Relaxed structures: Cd6SSe2Te3

One point defect at a time was put into Cd6SSe2Te3: Se vacancy (site 2 of 2); Cd vacancy (site 6 of 6). The perfect cell has 36 atoms. Its lattice was held, and the atoms relaxed.

A neutral Se vacancy (site 2 of 2) in Cd6SSe2Te3 (Cm), 36-atom cell, relaxed in r2SCAN:
35
Lattice="2.8332 0 -10.2109 -8.2473 6.6933 0.0208 8.2473 6.6933 -0.0208" pbc="T T T"
Cd 7.324 4.511 -9.48
Cd -0.897 6.693 -9.458
Cd 7.324 8.876 -9.48
Cd 3.246 2.316 -9.115
Cd 3.246 11.071 -9.115
Cd 3.203 6.693 -8.856
Te -3.542 6.693 -8.278
Te 4.82 4.497 -8.129
Te 4.82 8.89 -8.129
S 1.029 2.26 -7.726
S 1.029 11.127 -7.726
S 0.923 6.693 -7.625
Cd 9.899 6.693 -6.724
Cd 0.839 4.458 -6.235
Cd 0.839 8.928 -6.235
Cd -2.864 6.693 -5.511
Cd 5.36 4.849 -5.304
Cd 5.36 8.538 -5.304
Se -1.59 4.342 -5.05
Se -1.59 9.045 -5.05
Se 2.814 4.518 -4.402
Se -5.319 6.693 -4.385
Se 2.814 8.868 -4.402
Cd 6.647 6.693 -3.233
Cd 2.582 2.28 -2.94
Cd 2.582 11.107 -2.94
Cd 2.559 6.693 -2.817
Cd -1.211 4.422 -2.428
Cd -1.211 8.964 -2.428
Te 0.057 2.035 -1.739
Te 0.057 11.352 -1.739
Te 0.115 6.693 -1.476
Te 4.718 6.693 -1.013
Te -3.636 4.445 -0.936
Te -3.636 8.942 -0.936

A neutral Se vacancy (site 2 of 2) in Cd6SSe2Te3 (Cm), 36-atom cell, relaxed in PBEsol:
35
Lattice="2.8072 0 -10.1115 -8.168 6.63 0.0215 8.168 6.63 -0.0215" pbc="T T T"
Cd 7.257 4.467 -9.387
Cd -0.88 6.63 -9.367
Cd 7.257 8.793 -9.387
Cd 3.216 2.293 -9.026
Cd 3.216 10.967 -9.026
Cd 3.173 6.63 -8.77
Te -3.502 6.63 -8.201
Te 4.778 4.454 -8.047
Te 4.778 8.806 -8.047
S 1.023 2.243 -7.655
S 1.023 11.017 -7.655
S 0.917 6.63 -7.549
Cd 9.827 6.63 -6.672
Cd 0.833 4.416 -6.174
Cd 0.833 8.844 -6.174
Cd -2.831 6.63 -5.457
Cd 5.307 4.821 -5.249
Cd 5.307 8.439 -5.249
Se -1.578 4.289 -5.009
Se -1.578 8.971 -5.009
Se 2.786 4.478 -4.352
Se 2.786 8.782 -4.352
Se -5.259 6.63 -4.335
Cd 6.572 6.63 -3.21
Cd 2.55 2.257 -2.906
Cd 2.55 11.003 -2.906
Cd 2.531 6.63 -2.776
Cd -1.198 4.375 -2.409
Cd -1.198 8.885 -2.409
Te 0.043 1.997 -1.725
Te 0.043 11.263 -1.725
Te 0.103 6.63 -1.457
Te 4.685 6.63 -1.005
Te -3.6 4.402 -0.929
Te -3.6 8.858 -0.929

A neutral Cd vacancy (site 6 of 6) in Cd6SSe2Te3 (Cm), 36-atom cell, relaxed in r2SCAN:
35
Lattice="2.8332 0 -10.2109 -8.2473 6.6933 0.0208 8.2473 6.6933 -0.0208" pbc="T T T"
Cd -0.873 6.711 -9.494
Cd 7.374 8.907 -9.515
Cd 7.287 4.462 -9.374
Cd 3.141 11.156 -8.958
Cd 3.245 2.325 -8.877
Cd 3.245 6.6 -8.877
Te -3.467 6.688 -8.315
Te 4.78 8.93 -8.336
Te 4.834 4.462 -7.933
S 0.963 2.247 -7.704
S 0.963 6.677 -7.704
S 0.969 11.156 -7.649
Cd 0.824 4.462 -6.252
Cd 9.037 6.738 -6.28
Cd 0.79 8.88 -6.26
Cd 5.328 8.863 -5.556
Cd -2.919 6.754 -5.535
Se 6.647 6.635 -5.132
Se -1.6 8.983 -5.112
Se -1.595 4.462 -5.045
Se 2.889 4.462 -4.617
Se -5.406 6.712 -4.459
Se 2.842 8.906 -4.48
Cd 2.666 2.328 -3.09
Cd 2.666 6.596 -3.09
Cd 2.661 11.156 -3.032
Cd 7.025 6.699 -2.554
Cd -1.158 4.462 -2.451
Cd -1.223 8.919 -2.534
Te 0.217 11.156 -1.594
Te 0.259 2.224 -1.537
Te 0.259 6.7 -1.537
Te -3.578 4.462 -0.998
Te 4.644 6.646 -1
Te -3.603 8.972 -0.979

A neutral Cd vacancy (site 6 of 6) in Cd6SSe2Te3 (Cm), 36-atom cell, relaxed in PBEsol:
35
Lattice="2.8072 0 -10.1115 -8.168 6.63 0.0215 8.168 6.63 -0.0215" pbc="T T T"
Cd -0.855 6.651 -9.407
Cd 7.313 8.819 -9.429
Cd 7.198 4.42 -9.272
Cd 3.109 11.05 -8.872
Cd 3.23 2.321 -8.784
Cd 3.23 6.519 -8.784
Te 4.738 8.844 -8.265
Te -3.43 6.626 -8.243
Te 4.803 4.42 -7.78
S 0.96 2.227 -7.629
S 0.96 6.613 -7.629
S 0.958 11.05 -7.573
Cd 0.824 4.42 -6.189
Cd 8.946 6.676 -6.222
Cd 0.778 8.794 -6.2
Cd -2.889 6.694 -5.487
Cd 5.279 8.777 -5.509
Se 6.562 6.542 -5.098
Se -1.606 8.928 -5.077
Se -1.577 4.42 -4.999
Se 2.901 4.42 -4.594
Se -5.354 6.652 -4.416
Se 2.814 8.818 -4.438
Cd 2.634 2.315 -3.06
Cd 2.634 6.525 -3.06
Cd 2.629 11.05 -3
Cd 6.953 6.642 -2.534
Cd -1.215 8.828 -2.513
Cd -1.148 4.42 -2.423
Te 0.206 11.05 -1.579
Te 0.257 2.203 -1.516
Te 0.257 6.637 -1.516
Te -3.547 4.42 -0.989
Te 4.595 6.575 -0.993
Te -3.573 8.895 -0.972
